Crystal record: CrMoFe2As4 (Pm)

CrMoFe2As4 was modelled from CrFeAs2 (Pmn21) by replacing 50% of the Cr by Mo in an ordered pattern.

How was it computed?
Our DFT code relaxed the cell in r2SCAN, with our DFT code's soft PAW datasets, plane waves to 500 eV, Gaussian smearing of 0.1 eV. A copy was also relaxed with the hybrid HSE06 (our DFT code) and PBEsol (our DFT code).

Computing times, on virtual CPUs of a shared AMD EPYC server
Method | k-points | One run
r2SCAN (our DFT code) | 11×7×6 | 3 min on 2 CPUs
PBEsol (our DFT code) | 11×7×6 | 3.5 min on 1 CPU
mBEEF (VASP) | 11×7×6 | not given
SCAN (VASP) | 11×7×6 | not given
HSE06 (our DFT code) | 9×6×5 | 1.7 min on 12 CPUs
PBEsol+DMFT (w2dynamics) | 10×6×6 | not given
One run is the wall time to compute the 8-atom cell from scratch, at fixed geometry with those k-points, plus any analysis of its bands, orbitals and charges, which differs between methods. DMFT's k-points and times are for primitive cells, which can have fewer atoms, and one run covers its bands and all the iterations of its loop.

r2SCAN tends to overstate a metal's moments. HSE06 tends to make a metal's bands too wide and its moments too large, so a GGA is often nearer to measurement. Bulk CrMoFe2As4 was computed with parallel spins. At its relaxed geometry under PBEsol, one antiparallel start ends about 25 meV per magnetic atom higher, and no other order was tried. That test may not hold for r2SCAN, which finds much larger moments.

Where are the atoms?
The crystal is monoclinic, Pm (No. 6), with a = 5.805 Å, b = 3.425 Å, c = 6.227 Å, β = 90.4°. Its sites are Mo 1a (0.250, 0, 0.990); Cr 1b (0.758, 1/2, 0.503); Fe 1a (0.742, 0, 0.111), 1b (0.248, 1/2, 0.614); As 1a (0.053, 0, 0.375), 1b (0.944, 1/2, 0.887), 1a (0.540, 0, 0.709), 1b (0.464, 1/2, 0.226).

What does the calculation predict?
Method | Formation energy (eV/atom) | Spin moment per atom (μB) | Volume per atom (Å³) | Bulk modulus (GPa)
r2SCAN | −0.184 | 0.92 | 15.48 | 104
HSE06 | −0.209 | 1.02 | 15.78 | n/a
PBEsol | −0.233 | 0.51 | 14.09 | 157

It has no band gap in r2SCAN. It has none in HSE06 either. Local-orbital LDA in the program CP2K has no result, as it failed a test of convergence. Dynamical mean-field theory (PBEsol+DMFT in w2dynamics; U = 4.5 eV and J = 0.7 eV on Cr d; U = 6.6 eV and J = 0.82 eV on Fe d; U = 3.2 eV and J = 0.53 eV on Mo d; a static U of 2 eV on As p) describes the paramagnet at 600 K. Such results depend on U and J, and some true Mott insulators stay metals. The paramagnet is a bad metal, in which d electrons of Cr scatter too strongly to form quasiparticles, so it has no mass enhancement. It has unscreened d moments of up to 2.4 μB.

What is known of its stability?
At 0 K, PBEsol finds no imaginary vibration at the zone centre. Its r2SCAN energy of mixing from CrFeAs2 and MoFeAs2 in the Pmn21 structure is −6 meV/atom.